Relaxed structures from a DFT study of Mo on B's site in BN (P63/mmc)

They can include metastable forms and reference structures, such as a clean host or a free molecule. Learned potentials proposed many of the starting structures, and made any amorphous part.

A periodic cell (B47MoN48, charge +1, atomic moments summing to 1.8 μB), relaxed in r2SCAN+rVV10:
96
Lattice="3.7508 -6.4965 6.5286 -7.5016 0 6.5286 -5.001 -8.662 0" pbc="T T T"
N -6.366 -8.001 1.522
N -3.636 -8.005 1.52
N -5.005 -5.641 1.526
B -3.721 -9.426 1.656
B -2.447 -7.22 1.662
N -2.497 -5.772 1.663
B -3.732 -5.011 1.685
B -1.243 -5.05 1.687
N -1.249 -3.609 1.713
B 0.001 -2.893 1.68
N 0 -1.446 1.655
B -1.276 -0.757 1.679
N -3.748 -3.586 1.786
B -2.499 -2.887 1.773
N -2.519 -1.455 1.781
B -3.763 -12.265 4.82
N -2.504 -11.545 4.801
N 1.245 -5.052 4.801
N -5.002 -11.549 4.892
B -7.498 -10.108 4.938
B -5.002 -10.103 4.912
B -2.504 -10.094 4.873
N -8.751 -9.384 4.916
N -6.25 -9.384 4.929
N -3.751 -9.382 4.909
N -1.251 -9.384 4.905
B -8.74 -7.945 4.876
B -6.247 -7.941 4.923
B -3.753 -7.937 4.927
B -1.254 -7.938 4.925
N -7.5 -7.219 4.904
N -5 -7.218 4.93
N -2.5 -7.219 4.936
N 0 -7.218 4.908
B -7.498 -5.776 4.902
B -5 -5.777 4.934
B -2.503 -5.776 4.941
B -0.012 -5.778 4.88
N -6.251 -5.054 4.922
N -3.75 -5.054 4.946
N -1.251 -5.053 4.926
B -6.249 -3.613 4.917
B -3.749 -3.612 4.95
B -1.253 -3.61 4.926
N -5 -2.889 4.935
B -4.992 -1.453 4.892
N -2.499 -2.888 4.952
Mo -1.249 -13.711 6.987
B -3.804 -13.713 8.185
N -6.256 -12.269 8.184
N -3.759 -12.265 8.165
B -7.501 -11.549 8.181
B -5.01 -11.541 8.184
B -2.528 -11.5 8.192
N -9.98 -10.13 8.246
N -7.494 -10.109 8.193
N -5.004 -10.101 8.191
B -8.736 -9.391 8.229
B -6.249 -9.381 8.186
B -3.764 -9.364 8.22
N -6.244 -7.939 8.188
N -3.757 -7.928 8.195
B -7.482 -7.216 8.213
B -5.003 -7.212 8.175
B -2.509 -7.213 8.21
N -7.499 -5.773 8.195
N -5.006 -5.771 8.173
N -2.513 -5.773 8.197
B -6.253 -5.051 8.177
B -3.757 -5.054 8.167
B -1.272 -5.047 8.212
N -6.251 -3.611 8.188
N -3.747 -3.615 8.188
B -4.994 -2.903 8.204
N -2.517 -10.073 8.273
B -1.257 -9.369 8.284
N -8.719 -7.946 8.253
N -1.261 -7.933 8.257
B -0.015 -7.218 8.278
N -0.035 -5.774 8.261
B -7.469 -14.457 11.271
N -8.753 -13.715 11.299
N -6.247 -13.714 11.332
B -6.242 -12.266 11.345
B -8.754 -12.233 11.267
N -7.499 -11.546 11.329
N -5.003 -7.222 11.333
N -2.499 -7.224 11.341
B -5.036 -5.794 11.268
N -5 -11.549 11.407
B -7.503 -10.096 11.401
B -5.002 -10.106 11.418
N -6.252 -9.383 11.427
N -3.751 -9.385 11.42
B -3.751 -7.952 11.354
B -6.261 -7.945 11.403

A periodic cell (B47MoN48, charge +2, net moment 1 μB), relaxed in HSE06:
96
Lattice="3.7508 -6.4965 6.5286 -7.5016 0 6.5286 -5.001 -8.662 0" pbc="T T T"
N -3.749 -3.594 1.532
B -2.497 -2.891 1.529
N -2.516 -1.459 1.515
B -3.71 -9.463 1.649
N -6.356 -7.993 1.621
B -2.431 -7.214 1.61
N -2.5 -5.776 1.588
B -1.238 -5.051 1.576
B -3.717 -5.007 1.593
N -1.25 -3.612 1.566
B 0.004 -2.906 1.595
N 0.003 -1.448 1.619
B -1.276 -0.776 1.556
N -3.635 -8.017 1.809
N -5.015 -5.64 1.801
Mo -5.047 -7.241 2.673
N -5 -7.218 4.839
B -3.748 -12.275 4.898
N -2.498 -11.552 4.907
N -5 -11.549 4.91
B -7.513 -10.111 4.909
B -5 -10.118 4.944
B -2.486 -10.116 4.923
N -8.753 -9.383 4.891
N -6.252 -9.386 4.936
N -1.247 -9.385 4.898
B -8.767 -7.944 4.905
B -1.234 -7.946 4.91
N -7.505 -7.217 4.935
N 0.003 -7.218 4.878
B -7.513 -5.766 4.937
B -2.489 -5.768 4.944
B 0.004 -5.775 4.885
N -1.25 -5.052 4.902
N 1.251 -5.052 4.885
B -6.255 -3.593 4.915
B -3.752 -3.595 4.921
B -1.251 -3.609 4.903
N -5.001 -2.885 4.899
N -2.501 -2.886 4.9
B -5.006 -1.44 4.883
N -3.747 -9.388 4.956
B -6.292 -7.963 4.97
B -3.706 -7.964 4.983
N -2.495 -7.217 4.951
B -5 -5.724 4.982
N -6.253 -5.048 4.951
N -3.748 -5.049 4.954
B -3.825 -13.705 8.098
N -6.258 -12.27 8.14
B -7.505 -11.552 8.146
B -5.024 -11.536 8.144
N -9.978 -10.142 8.118
N -7.498 -10.109 8.139
N -5.007 -10.099 8.138
N -2.523 -10.067 8.102
B -8.735 -9.397 8.123
B -6.254 -9.381 8.139
B -3.774 -9.356 8.119
B -1.258 -9.367 8.086
N -8.723 -7.946 8.1
N -6.244 -7.939 8.121
N -3.76 -7.925 8.115
N -1.257 -7.936 8.089
B -7.479 -7.216 8.117
B -5.004 -7.208 8.143
B -2.507 -7.213 8.119
B -0.015 -7.219 8.064
N -7.501 -5.776 8.122
N -5.008 -5.772 8.139
N -2.513 -5.777 8.133
N -0.036 -5.774 8.071
B -6.253 -5.054 8.141
B -3.756 -5.058 8.149
B -1.279 -5.048 8.116
N -6.251 -3.614 8.14
N -3.745 -3.622 8.145
B -4.988 -2.918 8.132
N -3.759 -12.263 8.158
B -2.554 -11.476 8.174
B -7.506 -14.437 11.405
N -8.752 -13.715 11.408
N -6.253 -13.715 11.423
B -8.749 -12.276 11.414
B -6.254 -12.272 11.417
N -7.5 -11.551 11.415
N -5.001 -11.549 11.428
B -7.496 -10.109 11.406
B -5.002 -10.102 11.409
N -6.25 -9.384 11.395
N -3.751 -9.381 11.413
B -6.247 -7.941 11.393
B -3.752 -7.936 11.398
N -5 -7.217 11.396
N -2.501 -7.217 11.407
B -4.999 -5.775 11.402

A periodic cell (B47MoN48, charge +1, net moment 2 μB), relaxed in HSE06:
96
Lattice="3.7508 -6.4965 6.5286 -7.5016 0 6.5286 -5.001 -8.662 0" pbc="T T T"
N -3.749 -3.589 1.505
B -2.502 -2.888 1.513
N -2.519 -1.459 1.501
B -3.717 -9.431 1.611
B -2.446 -7.226 1.613
N -2.5 -5.776 1.615
B -1.247 -5.051 1.593
B -3.736 -5.012 1.591
N -1.252 -3.61 1.566
B 0 -2.894 1.591
N 0 -1.446 1.612
B -1.279 -0.758 1.586
N -6.369 -8.001 1.726
N -3.634 -8.01 1.743
N -5.009 -5.644 1.732
Mo -5.005 -7.22 2.764
B -3.748 -12.274 4.893
N -2.499 -11.551 4.892
N -5.001 -11.549 4.913
B -7.512 -10.11 4.919
B -2.489 -10.115 4.915
N -8.753 -9.383 4.892
N -1.248 -9.385 4.884
B -8.765 -7.943 4.917
B -1.237 -7.945 4.903
N 0.002 -7.218 4.867
B 0.004 -5.775 4.882
N -1.25 -5.052 4.903
N 1.25 -5.053 4.877
B -6.255 -3.596 4.909
B -3.752 -3.598 4.917
B -1.251 -3.609 4.904
N -5.002 -2.886 4.889
N -2.501 -2.886 4.899
B -5.006 -1.44 4.874
B -5.001 -10.117 4.962
N -6.253 -9.387 4.973
N -3.748 -9.388 4.972
B -6.287 -7.96 5.027
B -3.715 -7.961 5.022
N -7.506 -7.217 4.973
N -5.001 -7.218 4.968
N -2.495 -7.218 4.964
B -7.512 -5.768 4.958
B -2.491 -5.769 4.954
B -5.002 -5.734 5.024
N -6.254 -5.048 4.971
N -3.749 -5.049 4.97
B -3.81 -13.718 8.131
N -6.257 -12.271 8.133
B -7.502 -11.552 8.137
B -5.012 -11.545 8.139
B -2.53 -11.499 8.136
N -9.979 -10.137 8.082
N -7.496 -10.111 8.13
N -5.006 -10.103 8.134
N -2.521 -10.072 8.068
B -8.738 -9.394 8.102
B -6.251 -9.385 8.136
B -3.767 -9.365 8.107
B -1.257 -9.371 8.058
N -8.716 -7.947 8.085
N -6.241 -7.94 8.127
N -3.759 -7.928 8.116
N -1.261 -7.935 8.072
B -7.481 -7.217 8.118
B -5.002 -7.211 8.146
B -2.507 -7.214 8.11
B -0.015 -7.22 8.053
N -7.501 -5.775 8.133
N -5.009 -5.772 8.142
N -2.516 -5.776 8.124
N -0.04 -5.776 8.062
B -6.256 -5.05 8.144
B -3.758 -5.057 8.144
B -1.276 -5.051 8.105
N -6.252 -3.611 8.134
N -3.746 -3.62 8.136
B -4.991 -2.909 8.117
N -3.76 -12.268 8.156
B -7.506 -14.436 11.399
N -8.752 -13.715 11.394
N -6.253 -13.715 11.417
B -8.749 -12.275 11.404
B -6.254 -12.272 11.414
N -7.5 -11.55 11.4
N -5.001 -11.549 11.431
B -7.497 -10.109 11.393
B -5.002 -10.103 11.402
N -6.25 -9.384 11.381
N -3.751 -9.382 11.401
B -6.248 -7.941 11.383
B -3.752 -7.937 11.387
N -5 -7.217 11.383
N -2.501 -7.218 11.391
B -4.999 -5.774 11.395

A periodic cell (B47MoN48, net moment 3 μB), relaxed in HSE06:
96
Lattice="3.7508 -6.4965 6.5286 -7.5016 0 6.5286 -5.001 -8.662 0" pbc="T T T"
N -3.626 -7.992 1.315
N 0.002 -1.444 1.476
B -1.269 -0.728 1.475
B -2.464 -7.242 1.612
B 0 -2.884 1.587
N -2.503 -5.779 1.724
B -1.252 -5.056 1.682
N -1.249 -3.61 1.67
B -2.496 -2.881 1.728
N -2.508 -1.452 1.658
B -3.747 -5.022 1.914
N -3.74 -3.585 1.852
N -5.003 -5.675 2.029
B -3.764 -12.275 4.816
N -2.504 -11.556 4.836
N 1.245 -5.057 4.775
N -5.001 -11.549 4.874
B -7.498 -10.106 4.912
B -5.001 -10.103 4.899
B -2.503 -10.101 4.892
N -8.749 -9.385 4.885
N -6.249 -9.384 4.912
N -3.748 -9.386 4.911
N -1.251 -9.388 4.915
B -8.743 -7.944 4.854
B -6.245 -7.939 4.919
B -3.752 -7.939 4.933
B -1.254 -7.94 4.917
N -7.498 -7.22 4.9
N -2.5 -7.219 4.937
N -0.002 -7.221 4.885
B -7.497 -5.778 4.913
B -4.999 -5.777 4.941
B -2.502 -5.775 4.941
B -0.008 -5.778 4.857
N -6.252 -5.054 4.948
N -1.25 -5.053 4.911
B -6.251 -3.613 4.928
B -3.749 -3.611 4.949
B -1.252 -3.609 4.907
N -5 -2.89 4.934
N -2.498 -2.887 4.937
B -4.995 -1.451 4.872
N -4.998 -7.22 4.953
N -3.748 -5.053 4.964
Mo -1.241 -13.362 6.984
N -2.622 -14.484 7.828
B -11.227 -9.397 8
B -3.785 -13.735 8.119
N -6.251 -3.614 8.137
N -6.251 -12.281 8.176
N -3.747 -12.274 8.229
B -7.497 -11.56 8.168
B -4.998 -11.557 8.204
N -9.986 -10.13 8.155
N -7.493 -10.12 8.183
N -4.999 -10.112 8.214
B -8.741 -9.399 8.184
B -6.247 -9.395 8.191
B -3.759 -9.374 8.249
N -8.718 -7.956 8.23
N -6.241 -7.951 8.187
N -3.756 -7.937 8.188
N -1.256 -7.944 8.239
B -7.485 -7.228 8.206
B -5.002 -7.221 8.168
B -2.503 -7.226 8.198
B -0.007 -7.226 8.208
N -7.503 -5.783 8.177
N -5.009 -5.779 8.156
N -2.513 -5.784 8.178
N -0.033 -5.785 8.213
B -6.259 -5.055 8.153
B -3.757 -5.064 8.155
B -1.266 -5.063 8.195
N -3.746 -3.624 8.168
B -4.995 -2.902 8.151
B -1.252 -9.379 8.337
B -2.506 -11.517 8.427
N -2.517 -10.079 8.363
N -8.752 -13.733 11.228
B -7.483 -14.461 11.271
N -6.246 -13.72 11.313
B -8.753 -12.265 11.278
B -3.752 -7.951 11.349
N -5.006 -7.232 11.31
N -2.498 -7.232 11.318
B -5.021 -5.798 11.265
B -6.239 -12.278 11.358
N -7.5 -11.559 11.376
N -5.001 -11.553 11.419
B -7.504 -10.105 11.425
B -5.002 -10.109 11.427
N -6.255 -9.39 11.428
N -3.753 -9.388 11.422
B -6.258 -7.947 11.388

A periodic cell (B47MoN48, charge -1), relaxed in HSE06:
96
Lattice="3.7508 -6.4965 6.5286 -7.5016 0 6.5286 -5.001 -8.662 0" pbc="T T T"
N -3.619 -8.016 1.374
B -3.714 -9.409 1.57
B -2.462 -7.238 1.574
N -2.498 -5.775 1.597
B -3.751 -5.016 1.59
N 0.002 -1.447 1.591
B -1.281 -0.74 1.586
B -1.254 -5.056 1.668
N -1.249 -3.611 1.704
B 0.001 -2.884 1.663
N -3.747 -3.586 1.776
B -2.501 -2.886 1.766
N -2.518 -1.458 1.771
B -3.764 -12.264 4.847
N -2.517 -11.541 4.846
N 1.235 -5.043 4.848
N -5.012 -11.542 4.879
B -7.506 -10.102 4.924
B -5.006 -10.1 4.893
B -2.505 -10.107 4.889
N -8.754 -9.382 4.926
N -6.254 -9.381 4.913
N -3.755 -9.38 4.898
N -1.25 -9.385 4.919
B -8.751 -7.935 4.895
B -6.25 -7.938 4.9
B -3.751 -7.939 4.902
B -1.248 -7.942 4.922
N -7.496 -7.217 4.898
N -4.999 -7.219 4.905
N -2.499 -7.219 4.918
N 0.001 -7.218 4.922
B -7.495 -5.776 4.889
B -4.997 -5.778 4.907
B -2.501 -5.776 4.918
B -0.001 -5.771 4.898
N -6.245 -5.056 4.906
N -3.749 -5.054 4.922
N -1.254 -5.051 4.914
B -6.248 -3.615 4.907
B -3.752 -3.611 4.929
B -1.256 -3.607 4.908
N -5 -2.892 4.929
N -2.504 -2.885 4.933
B -5.005 -1.446 4.913
Mo -1.247 -13.715 6.759
N -2.632 -14.512 7.889
N -1.251 -12.116 7.887
B -3.788 -13.732 8.092
N -3.754 -12.269 8.098
B -2.504 -11.507 8.094
N -6.252 -12.273 8.193
B -7.497 -11.555 8.202
B -4.996 -11.552 8.172
N -9.975 -10.136 8.237
N -7.489 -10.113 8.211
N -5 -10.105 8.201
B -8.736 -9.393 8.23
B -6.245 -9.386 8.21
B -3.759 -9.368 8.235
N -8.714 -7.949 8.243
N -6.24 -7.942 8.212
N -3.757 -7.929 8.222
B -7.484 -7.22 8.225
B -5.001 -7.212 8.205
B -2.506 -7.214 8.235
N -7.499 -5.776 8.204
N -5.006 -5.773 8.183
N -2.512 -5.776 8.203
B -6.254 -5.052 8.197
B -3.755 -5.057 8.195
B -1.268 -5.054 8.225
N -6.249 -3.613 8.195
N -3.744 -3.619 8.191
B -4.99 -2.903 8.215
N -2.517 -10.073 8.263
B -1.255 -9.373 8.282
N -1.261 -7.934 8.275
B -0.011 -7.219 8.277
N -0.036 -5.777 8.254
N -8.752 -13.716 11.114
B -7.504 -14.435 11.412
N -6.236 -13.705 11.384
B -8.752 -12.274 11.397
B -6.24 -12.266 11.381
N -7.485 -11.543 11.381
N -4.99 -11.548 11.403
B -7.498 -10.109 11.429
B -4.998 -10.108 11.42
N -6.248 -9.386 11.44
N -3.747 -9.394 11.419
B -3.75 -7.954 11.394
B -6.247 -7.943 11.433
N -4.999 -7.236 11.386
N -2.502 -7.237 11.396
B -4.999 -5.774 11.398

A periodic cell (B47MoN48, charge -2, net moment 1 μB), relaxed in HSE06:
96
Lattice="3.7508 -6.4965 6.5286 -7.5016 0 6.5286 -5.001 -8.662 0" pbc="T T T"
B -3.765 -5.015 1.578
B -1.288 -0.729 1.574
N -2.502 -5.77 1.675
B -1.261 -5.055 1.692
N -1.253 -3.609 1.709
B -0.003 -2.879 1.689
N -0.005 -1.448 1.671
B -3.733 -9.382 1.788
B -2.496 -7.236 1.788
N -3.754 -3.581 1.787
B -2.508 -2.883 1.78
N -2.525 -1.455 1.779
N -3.683 -7.981 1.87
B -3.758 -12.267 4.892
N -5.014 -11.541 4.898
N -2.517 -11.541 4.888
B -7.512 -10.098 4.914
B -5.008 -10.101 4.906
B -2.506 -10.114 4.913
N -8.76 -9.378 4.909
N -6.259 -9.379 4.912
N -3.758 -9.381 4.92
N -1.252 -9.383 4.924
B -8.758 -7.928 4.872
B -6.252 -7.936 4.897
B -3.753 -7.94 4.906
B -1.247 -7.943 4.932
N -7.499 -7.215 4.885
N -5.002 -7.217 4.92
N -2.501 -7.217 4.938
N -0.002 -7.217 4.926
B -7.498 -5.774 4.873
B -5 -5.778 4.91
B -2.501 -5.775 4.929
B 0.006 -5.767 4.918
N -6.247 -5.056 4.9
N -3.751 -5.053 4.928
N -1.256 -5.049 4.927
N 1.235 -5.043 4.889
B -6.252 -3.614 4.896
B -3.755 -3.61 4.925
B -1.256 -3.605 4.917
N -5.003 -2.891 4.922
N -2.508 -2.882 4.93
B -5.015 -1.444 4.898
Mo -1.006 -13.852 6.741
N -1.226 -12.108 7.75
N -2.625 -14.538 7.752
B -3.761 -13.745 7.97
N -3.745 -12.274 7.985
B -2.48 -11.524 7.973
N -6.248 -12.272 8.15
B -4.984 -11.56 8.104
B -7.495 -11.553 8.178
N -7.494 -10.11 8.192
N -4.999 -10.108 8.156
N -2.513 -10.081 8.21
B -6.245 -9.389 8.181
B -3.753 -9.375 8.195
N -6.244 -7.943 8.187
N -3.759 -7.931 8.203
B -7.492 -7.22 8.225
B -5.003 -7.213 8.189
B -2.509 -7.212 8.217
N -7.501 -5.776 8.213
N -5.007 -5.773 8.171
N -2.511 -5.773 8.183
N -0.026 -5.776 8.199
B -6.256 -5.05 8.202
B -3.755 -5.053 8.185
B -1.258 -5.055 8.187
N -6.25 -3.611 8.21
N -3.745 -3.615 8.171
B -4.993 -2.896 8.223
N -9.984 -10.129 8.282
B -8.745 -9.389 8.26
B -1.259 -9.372 8.262
N -8.724 -7.945 8.283
N -1.266 -7.93 8.26
B -0.013 -7.216 8.255
N -8.765 -13.708 11.067
B -7.521 -14.425 11.379
N -6.237 -13.696 11.352
B -8.755 -12.301 11.447
B -6.245 -12.259 11.353
N -7.488 -11.538 11.353
N -4.99 -11.545 11.38
B -7.5 -10.114 11.413
B -5.002 -10.106 11.4
N -6.25 -9.385 11.417
N -3.75 -9.396 11.403
B -3.759 -7.953 11.375
B -6.244 -7.939 11.418
N -5.005 -7.236 11.364
N -2.511 -7.241 11.374
B -4.977 -5.758 11.451

A periodic cell (B47MoN48, charge +3), relaxed in HSE06:
96
Lattice="3.7508 -6.4965 6.5286 -7.5016 0 6.5286 -5.001 -8.662 0" pbc="T T T"
B -2.491 -2.894 1.546
N -2.518 -1.461 1.543
B -3.713 -9.484 1.616
B -2.397 -7.202 1.624
N -2.494 -5.774 1.608
B -3.69 -4.987 1.602
B -1.223 -5.048 1.587
N -3.746 -3.59 1.551
N -1.248 -3.612 1.572
B 0.009 -2.916 1.584
N 0.001 -1.452 1.6
B -1.278 -0.811 1.585
N -6.376 -8.005 1.746
N -3.631 -8.011 1.781
N -5.009 -5.64 1.768
Mo -5.005 -7.217 2.58
N -5 -7.219 4.718
B -3.748 -12.275 4.906
N -2.498 -11.552 4.92
N -5.001 -11.549 4.909
B -7.515 -10.113 4.916
B -5 -10.12 4.925
B -2.485 -10.118 4.918
N -8.753 -9.383 4.906
N -6.252 -9.386 4.917
N -3.748 -9.387 4.922
N -1.247 -9.386 4.904
B -6.301 -7.968 4.926
B -3.699 -7.969 4.926
B -8.769 -7.945 4.916
B -1.232 -7.947 4.908
N -7.505 -7.217 4.917
N -2.495 -7.218 4.917
N 0.003 -7.218 4.894
B -7.515 -5.766 4.917
B -2.489 -5.768 4.921
B 0.004 -5.776 4.896
B -5.002 -5.716 4.922
N -1.25 -5.052 4.902
N 1.25 -5.053 4.907
N -6.253 -5.049 4.91
N -3.749 -5.049 4.915
B -6.256 -3.591 4.906
B -3.752 -3.593 4.914
B -1.251 -3.609 4.907
N -5.002 -2.885 4.898
N -2.501 -2.886 4.906
B -5.007 -1.44 4.896
B -3.86 -13.691 8.126
N -6.263 -12.269 8.138
N -3.767 -12.263 8.133
B -7.51 -11.551 8.147
B -5.037 -11.531 8.127
B -2.576 -11.47 8.133
N -9.981 -10.137 8.123
N -7.499 -10.108 8.142
N -5.01 -10.099 8.127
N -2.522 -10.072 8.098
B -8.73 -9.398 8.132
B -6.256 -9.378 8.138
B -3.779 -9.355 8.117
B -1.259 -9.364 8.093
N -8.716 -7.945 8.123
N -6.241 -7.938 8.124
N -3.759 -7.927 8.117
N -1.259 -7.937 8.103
B -7.468 -7.214 8.129
B -5.002 -7.209 8.145
B -2.513 -7.211 8.126
B -0.024 -7.223 8.089
N -7.496 -5.775 8.129
N -5.006 -5.773 8.142
N -2.516 -5.777 8.136
N -0.042 -5.776 8.098
B -6.246 -5.056 8.143
B -1.291 -5.044 8.124
N -6.249 -3.616 8.134
N -3.748 -3.621 8.149
B -4.988 -2.921 8.135
B -3.759 -5.058 8.151
B -7.507 -14.437 11.426
N -8.752 -13.716 11.435
N -6.254 -13.715 11.444
B -8.749 -12.276 11.43
B -6.254 -12.272 11.429
N -7.5 -11.551 11.435
N -5.001 -11.549 11.43
B -7.495 -10.109 11.419
B -5.002 -10.102 11.417
N -6.25 -9.384 11.413
N -3.752 -9.381 11.421
B -6.247 -7.942 11.412
B -3.753 -7.936 11.416
N -5.001 -7.217 11.423
N -2.501 -7.217 11.429
B -5 -5.775 11.421

A periodic cell (B47MoN48, charge -3, net moment 2 μB), relaxed in HSE06:
96
Lattice="3.7508 -6.4965 6.5286 -7.5016 0 6.5286 -5.001 -8.662 0" pbc="T T T"
B -3.771 -5.033 1.539
N -2.5 -5.771 1.615
B -1.265 -5.058 1.635
B -2.506 -7.247 1.7
N -3.752 -3.587 1.714
N -1.251 -3.609 1.671
B -2.507 -2.884 1.717
B -0.003 -2.874 1.695
B -3.718 -9.37 1.823
N -2.521 -1.458 1.75
N 0.002 -1.448 1.787
B -1.277 -0.701 1.834
N -6.331 -7.977 1.915
N -3.663 -7.985 1.921
B -8.751 -7.92 4.85
N 1.214 -5.036 4.828
B -3.766 -12.269 4.861
N -5.018 -11.536 4.878
N -2.519 -11.543 4.888
B -7.511 -10.093 4.896
B -5.007 -10.096 4.894
B -2.505 -10.117 4.908
N -8.753 -9.377 4.888
N -6.256 -9.376 4.903
N -3.755 -9.38 4.912
N -1.25 -9.385 4.914
B -6.245 -7.93 4.857
B -3.749 -7.938 4.876
B -1.243 -7.943 4.906
N -7.488 -7.209 4.868
N -4.995 -7.213 4.906
N -2.497 -7.216 4.91
N -0.001 -7.217 4.892
B -7.494 -5.772 4.852
B -4.997 -5.778 4.876
B -2.502 -5.775 4.885
B 0 -5.761 4.861
N -6.241 -5.053 4.869
N -3.75 -5.051 4.887
N -1.264 -5.045 4.875
B -6.248 -3.612 4.856
B -3.754 -3.607 4.883
B -1.258 -3.602 4.882
N -4.999 -2.893 4.873
N -2.508 -2.879 4.899
B -5.014 -1.439 4.87
Mo -1.245 -13.926 6.854
N -1.253 -12.128 7.795
N -6.251 -12.273 8.148
N -3.75 -12.265 8.138
B -4.985 -11.559 8.148
B -2.485 -11.525 8.06
N -7.489 -10.114 8.149
B -6.243 -9.388 8.147
N -6.242 -7.943 8.144
B -7.494 -7.223 8.146
N -3.745 -3.618 8.15
B -3.743 -13.74 8.233
B -7.494 -11.557 8.157
N -9.976 -10.133 8.235
N -4.999 -10.105 8.154
N -2.512 -10.074 8.225
B -8.741 -9.39 8.186
B -3.753 -9.373 8.196
B -1.254 -9.372 8.222
N -8.72 -7.949 8.168
N -3.757 -7.93 8.184
N -1.262 -7.931 8.206
B -5.001 -7.213 8.165
B -2.505 -7.212 8.19
B -0.007 -7.215 8.224
N -7.5 -5.777 8.154
N -5.006 -5.774 8.15
N -2.511 -5.774 8.152
N -0.028 -5.776 8.183
B -6.257 -5.051 8.17
B -3.754 -5.056 8.166
B -1.258 -5.057 8.164
N -6.25 -3.611 8.182
B -4.992 -2.896 8.192
N -8.754 -13.713 11.184
N -6.216 -13.698 11.344
B -6.239 -12.272 11.365
N -7.486 -11.545 11.399
N -4.986 -11.544 11.366
B -7.497 -10.121 11.416
B -4.996 -10.107 11.376
N -6.248 -9.39 11.392
N -3.745 -9.396 11.366
B -6.238 -7.942 11.398
B -3.749 -7.946 11.366
N -5.002 -7.245 11.38
N -2.499 -7.244 11.379
B -8.753 -12.305 11.479
B -7.506 -14.414 11.577
B -4.995 -5.754 11.573

A periodic cell (B47MoN48, net moment 1 μB), relaxed in HSE06:
96
Lattice="3.7508 -6.4965 6.5286 -7.5016 0 6.5286 -5.001 -8.662 0" pbc="T T T"
N -3.628 -8.027 1.443
B -3.714 -9.431 1.606
B -2.46 -7.237 1.617
N -2.502 -5.779 1.635
B -3.748 -5.018 1.636
N 0.004 -1.454 1.616
B -1.274 -0.742 1.625
B -1.252 -5.057 1.681
N -1.251 -3.614 1.707
B 0 -2.893 1.668
N -3.747 -3.588 1.769
B -2.499 -2.886 1.76
N -2.515 -1.456 1.764
B -3.764 -12.27 4.844
N -2.506 -11.545 4.794
N -5.006 -11.547 4.883
B -7.502 -10.108 4.919
B -5.005 -10.104 4.893
B -2.505 -10.099 4.859
N -8.753 -9.385 4.901
N -6.253 -9.384 4.913
N -3.753 -9.383 4.892
N -1.251 -9.384 4.893
B -8.742 -7.944 4.862
B -6.249 -7.941 4.903
B -3.753 -7.939 4.908
B -1.251 -7.938 4.924
N -7.5 -7.22 4.892
N -5.001 -7.22 4.913
N -2.501 -7.22 4.923
N 0 -7.218 4.941
B -7.499 -5.777 4.888
B -5.001 -5.779 4.915
B -2.503 -5.777 4.928
B -0.004 -5.773 4.923
N -6.251 -5.056 4.908
N -3.753 -5.055 4.929
N -1.254 -5.053 4.927
N 1.241 -5.046 4.885
B -6.251 -3.614 4.905
B -3.752 -3.613 4.932
B -1.255 -3.611 4.918
N -5.002 -2.89 4.922
N -2.503 -2.888 4.936
B -4.998 -1.451 4.882
Mo -1.224 -13.708 6.885
N -2.615 -14.5 7.98
N -1.266 -12.12 7.966
B -3.788 -13.724 8.13
N -3.758 -12.264 8.125
B -2.524 -11.494 8.138
N -6.252 -12.271 8.176
B -7.496 -11.552 8.18
B -5.002 -11.545 8.169
N -9.973 -10.143 8.23
N -7.491 -10.112 8.193
N -5.002 -10.101 8.194
B -8.736 -9.395 8.217
B -6.246 -9.384 8.195
B -3.763 -9.361 8.228
N -8.716 -7.95 8.236
N -6.24 -7.941 8.205
N -3.756 -7.925 8.211
B -7.482 -7.22 8.221
B -5.001 -7.21 8.195
B -2.504 -7.215 8.219
N -7.5 -5.778 8.207
N -5.006 -5.772 8.179
N -2.51 -5.775 8.196
N -0.033 -5.776 8.245
B -6.255 -5.054 8.193
B -3.755 -5.059 8.174
B -1.265 -5.052 8.206
N -6.248 -3.615 8.192
N -3.741 -3.622 8.184
B -4.989 -2.91 8.203
N -2.52 -10.065 8.265
B -1.254 -9.371 8.275
N -1.258 -7.934 8.259
B -0.008 -7.218 8.265
N -8.744 -13.711 11.222
B -7.474 -14.45 11.266
N -6.243 -13.712 11.316
B -6.241 -12.266 11.331
B -8.75 -12.241 11.257
N -7.495 -11.544 11.312
N -2.5 -7.225 11.342
N -4.999 -11.55 11.397
B -7.501 -10.097 11.394
B -5.002 -10.107 11.419
N -6.252 -9.385 11.435
N -3.751 -9.389 11.42
B -3.756 -7.951 11.388
N -4.999 -7.229 11.423
B -6.251 -7.941 11.451
B -5.007 -5.776 11.453
